Relaxed structures: Zr2PdNiCu2Ga2

In Zr2PdNiCu2Ga2, one Ga atom in 8 was replaced by Al or Zn. All runs used one cell of 32 atoms, in which the atoms and the lattice relaxed.

Zr2PdNiCu2Ga2 (P-4m2), relaxed in r2SCAN:
{"group": "P-4m2", "cell": {"a": 4.357, "c": 6.319}, "sites": [["Cu", "1b", 0.5, 0.5, 0], ["Cu", "1d", 0, 0, 0.5], ["Ga", "2g", 0, 0.5, 0.7589], ["Ni", "1a", 0, 0, 0], ["Pd", "1c", 0.5, 0.5, 0.5], ["Zr", "2g", 0, 0.5, 0.2377]]}

Zr2PdNiCu2Ga2 (P-4m2), relaxed in PBEsol:
{"group": "P-4m2", "cell": {"a": 4.331, "c": 6.286}, "sites": [["Cu", "1b", 0.5, 0.5, 0], ["Cu", "1d", 0, 0, 0.5], ["Ga", "2g", 0, 0.5, 0.7585], ["Ni", "1a", 0, 0, 0], ["Pd", "1c", 0.5, 0.5, 0.5], ["Zr", "2g", 0, 0.5, 0.2378]]}

Zr2PdNiCu2Ga2 (P-4m2), relaxed in r2SCAN+rVV10:
{"group": "P-4m2", "cell": {"a": 4.346, "c": 6.288}, "sites": [["Cu", "1b", 0.5, 0.5, 0], ["Cu", "1d", 0, 0, 0.5], ["Ga", "2g", 0, 0.5, 0.7585], ["Ni", "1a", 0, 0, 0], ["Pd", "1c", 0.5, 0.5, 0.5], ["Zr", "2g", 0, 0.5, 0.2376]]}

Zr2PdNiCu2Ga2 (P-4m2), relaxed in HSE06:
{"group": "P-4m2", "cell": {"a": 4.378, "c": 6.297}, "sites": [["Cu", "1b", 0.5, 0.5, 0], ["Cu", "1d", 0, 0, 0.5], ["Ga", "2g", 0, 0.5, 0.7587], ["Ni", "1a", 0, 0, 0], ["Pd", "1c", 0.5, 0.5, 0.5], ["Zr", "2g", 0, 0.5, 0.2379]]}

Al substituting for Ga in Zr2PdNiCu2Ga2 (P-4m2), 1 in 8, relaxed in r2SCAN:
32
Lattice="0 8.728 0 -8.7218 0 0 4.3609 4.364 6.3122" pbc="T T T"
Cu -6.542 2.182 0.013
Cu -2.179 2.182 0.013
Ni 0 4.359 0.011
Ni 0 8.732 0.011
Zr -4.361 2.182 1.49
Zr 0 2.182 1.502
Ga -6.542 4.364 1.525
Ga -2.18 4.364 1.525
Zr -4.361 6.546 1.53
Zr 0 6.546 1.479
Ga -6.542 8.728 1.525
Ga -2.18 8.728 1.525
Cu -4.361 4.337 3.139
Pd -2.157 6.546 3.147
Pd 2.157 6.546 3.147
Cu -4.361 8.755 3.139
Cu 0 4.363 3.178
Cu 0 8.729 3.178
Pd -2.169 10.91 3.179
Pd 2.169 10.91 3.179
Zr -2.197 4.378 4.813
Zr 2.197 4.378 4.813
Ga -4.361 6.546 4.783
Ga 0 6.546 4.798
Zr -2.197 8.714 4.813
Zr 2.197 8.714 4.813
Ga -4.361 10.91 4.796
Al 0 10.91 4.762
Ni 0 8.773 6.291
Cu -2.131 10.91 6.293
Cu 2.131 10.91 6.293
Ni 0 13.047 6.291

Al substituting for Ga in Zr2PdNiCu2Ga2 (P-4m2), 1 in 8, relaxed in PBEsol:
32
Lattice="0 8.6769 0 -8.6707 0 0 4.3353 4.3385 6.2794" pbc="T T T"
Ni 0 0.006 0.01
Cu -6.505 2.169 0.013
Cu -2.165 2.169 0.013
Ni 0 4.332 0.01
Zr -4.335 2.169 1.483
Zr 0 2.169 1.496
Ga -6.503 4.339 1.519
Ga -2.167 4.339 1.519
Zr -4.335 6.508 1.524
Zr 0 6.508 1.472
Ga -6.503 8.677 1.519
Ga -2.167 8.677 1.519
Cu -4.335 4.311 3.124
Pd -2.144 6.508 3.131
Pd 2.144 6.508 3.131
Cu -4.335 8.704 3.124
Cu 0 4.341 3.159
Cu 0 8.674 3.159
Pd -2.159 10.846 3.16
Pd 2.159 10.846 3.16
Al 0 10.846 4.734
Zr -2.184 4.352 4.788
Zr 2.184 4.352 4.788
Ga -4.335 6.508 4.755
Ga 0 6.508 4.772
Zr -2.184 8.663 4.788
Zr 2.184 8.663 4.788
Ga -4.335 10.846 4.771
Ni 0 8.719 6.261
Cu -2.12 10.846 6.261
Cu 2.12 10.846 6.261
Ni 0 12.974 6.261

Al substituting for Ga in Zr2PdNiCu2Ga2 (P-4m2), 1 in 8, relaxed in r2SCAN+rVV10:
32
Lattice="0 8.7026 0 -8.6969 0 0 4.3485 4.3513 6.2839" pbc="T T T"
Cu -6.524 2.176 0.013
Cu -2.173 2.176 0.013
Ni 0 4.347 0.011
Ni 0 8.707 0.011
Zr -4.348 2.176 1.484
Zr 0 2.176 1.495
Ga -6.523 4.351 1.52
Ga -2.174 4.351 1.52
Zr -4.348 6.527 1.522
Zr 0 6.527 1.473
Ga -6.523 8.703 1.52
Ga -2.174 8.703 1.52
Cu -4.348 4.326 3.126
Pd -2.152 6.527 3.133
Pd 2.152 6.527 3.133
Cu -4.348 8.728 3.126
Cu 0 4.351 3.163
Cu 0 8.703 3.163
Pd -2.164 10.878 3.163
Pd 2.164 10.878 3.163
Al 0 10.878 4.74
Zr -2.191 4.365 4.792
Zr 2.191 4.365 4.792
Ga -4.348 6.527 4.761
Ga 0 6.527 4.774
Zr -2.191 8.689 4.792
Zr 2.191 8.689 4.792
Ga -4.348 10.878 4.772
Ni 0 8.745 6.264
Cu -2.128 10.878 6.266
Cu 2.128 10.878 6.266
Ni 0 13.012 6.264

Al substituting for Ga in Zr2PdNiCu2Ga2 (P-4m2), 1 in 8, relaxed in HSE06:
32
Lattice="0 8.7668 0 -8.76 0 0 4.38 4.3834 6.2926" pbc="T T T"
Cu -6.565 2.192 0.01
Cu -2.195 2.192 0.01
Ni 0 4.385 0.008
Ni 0 8.765 0.008
Zr -4.38 2.192 1.495
Zr 0 2.192 1.492
Ga -6.57 4.383 1.521
Ga -2.19 4.383 1.521
Zr -4.38 6.575 1.516
Zr 0 6.575 1.486
Ga -6.57 8.767 1.521
Ga -2.19 8.767 1.521
Cu -4.38 4.368 3.135
Pd -2.177 6.575 3.14
Pd 2.177 6.575 3.14
Cu -4.38 8.782 3.135
Cu 0 4.378 3.162
Cu 0 8.772 3.162
Pd -2.173 10.958 3.167
Pd 2.173 10.958 3.167
Zr -2.203 4.395 4.797
Zr 2.203 4.395 4.797
Ga -4.38 6.575 4.771
Ga 0 6.575 4.778
Zr -2.203 8.756 4.797
Zr 2.203 8.756 4.797
Ga -4.38 10.958 4.777
Al 0 10.958 4.752
Ni 0 8.802 6.274
Cu -2.158 10.958 6.277
Cu 2.158 10.958 6.277
Ni 0 13.115 6.274

Zn substituting for Ga in Zr2PdNiCu2Ga2 (P-4m2), 1 in 8, relaxed in r2SCAN:
32
Lattice="0 8.7333 0 -8.7105 0 0 4.3552 4.3666 6.3055" pbc="T T T"
Ni -4.355 0.066 0.022
Cu -6.469 2.183 0.001
Cu -2.242 2.183 0.001
Ni -4.355 4.3 0.022
Zr 0 2.183 1.448
Ga -6.536 4.368 1.522
Ga -2.175 4.368 1.522
Zr -4.355 6.55 1.45
Zr 0 6.55 1.532
Ga -6.536 8.732 1.522
Ga -2.175 8.732 1.522
Zr -4.355 2.183 1.561
Pd -2.142 2.183 3.151
Pd 2.142 2.183 3.151
Cu 0 4.31 3.15
Cu -4.355 4.42 3.153
Pd -6.503 6.55 3.15
Pd -2.208 6.55 3.15
Cu -4.355 8.68 3.153
Cu 0 8.79 3.15
Zr -2.171 4.367 4.808
Zr 2.171 4.367 4.808
Ga -4.355 6.55 4.797
Ga 0 6.55 4.763
Zr -2.171 8.733 4.808
Zr 2.171 8.733 4.808
Ga -4.355 10.917 4.767
Zn 0 10.917 4.811
Ni -4.355 8.777 6.303
Cu -2.213 10.917 6.29
Cu 2.213 10.917 6.29
Ni -4.355 13.056 6.303

Zn substituting for Ga in Zr2PdNiCu2Ga2 (P-4m2), 1 in 8, relaxed in PBEsol:
32
Lattice="0 8.6814 0 -8.6625 0 0 4.3313 4.3407 6.2715" pbc="T T T"
Ni -4.331 0.061 0.019
Cu -6.44 2.17 0
Cu -2.223 2.17 0
Ni -4.331 4.28 0.019
Zr 0 2.17 1.445
Zr -4.331 6.511 1.445
Zr -4.331 2.17 1.548
Ga -6.5 4.342 1.516
Ga -2.163 4.342 1.516
Zr 0 6.511 1.525
Ga -6.5 8.68 1.516
Ga -2.163 8.68 1.516
Pd -2.134 2.17 3.133
Pd 2.134 2.17 3.133
Cu 0 4.285 3.136
Cu -4.331 4.391 3.137
Pd -6.467 6.511 3.134
Pd -2.196 6.511 3.134
Cu -4.331 8.631 3.137
Cu 0 8.737 3.136
Ga 0 6.511 4.734
Ga -4.331 10.852 4.737
Zr -2.16 4.34 4.781
Zr 2.16 4.34 4.781
Ga -4.331 6.511 4.773
Zr -2.16 8.682 4.781
Zr 2.16 8.682 4.781
Zn 0 10.852 4.785
Ni -4.331 8.721 6.268
Cu -2.197 10.852 6.257
Cu 2.197 10.852 6.257
Ni -4.331 12.982 6.268

Zn substituting for Ga in Zr2PdNiCu2Ga2 (P-4m2), 1 in 8, relaxed in r2SCAN+rVV10:
32
Lattice="0 8.7023 0 -8.6826 0 0 4.3413 4.3512 6.2816" pbc="T T T"
Ni -4.341 0.068 0.021
Cu -6.445 2.176 0.002
Cu -2.237 2.176 0.002
Ni -4.341 4.283 0.021
Zr 0 2.176 1.44
Zr -4.341 6.527 1.442
Ga -6.515 4.352 1.517
Ga -2.168 4.352 1.517
Zr 0 6.527 1.53
Ga -6.515 8.701 1.517
Ga -2.168 8.701 1.517
Zr -4.341 2.176 1.559
Pd -2.132 2.176 3.138
Pd 2.132 2.176 3.138
Cu 0 4.292 3.139
Cu -4.341 4.407 3.142
Pd -6.479 6.527 3.138
Pd -2.204 6.527 3.138
Cu -4.341 8.647 3.142
Cu 0 8.762 3.139
Ga 0 6.527 4.742
Ga -4.341 10.878 4.746
Zr -2.164 4.351 4.79
Zr 2.164 4.351 4.79
Ga -4.341 6.527 4.778
Zr -2.164 8.702 4.79
Zr 2.164 8.702 4.79
Zn 0 10.878 4.793
Ni -4.341 8.748 6.278
Cu -2.209 10.878 6.267
Cu 2.209 10.878 6.267
Ni -4.341 13.008 6.278

Zn substituting for Ga in Zr2PdNiCu2Ga2 (P-4m2), 1 in 8, relaxed in HSE06:
32
Lattice="0 8.7709 0 -8.7495 0 0 4.3747 4.3855 6.2941" pbc="T T T"
Ni -4.375 0.045 0.022
Cu -6.532 2.193 0
Cu -2.217 2.193 0
Ni -4.375 4.34 0.022
Zr -4.375 2.193 1.527
Zr 0 2.193 1.472
Ga -6.566 4.387 1.521
Ga -2.184 4.387 1.521
Zr -4.375 6.578 1.473
Zr 0 6.578 1.508
Ga -6.566 8.769 1.521
Ga -2.184 8.769 1.521
Pd -2.18 2.193 3.142
Pd 2.18 2.193 3.142
Cu -4.375 4.413 3.146
Cu 0 4.357 3.146
Pd -6.55 6.578 3.146
Pd -2.199 6.578 3.146
Cu -4.375 8.743 3.146
Cu 0 8.799 3.146
Zr -2.184 4.387 4.8
Zr 2.184 4.387 4.8
Ga -4.375 6.578 4.78
Ga 0 6.578 4.765
Zr -2.184 8.77 4.8
Zr 2.184 8.77 4.8
Ga -4.375 10.964 4.768
Zn 0 10.964 4.783
Ni -4.375 8.79 6.292
Cu -2.196 10.964 6.281
Cu 2.196 10.964 6.281
Ni -4.375 13.137 6.292
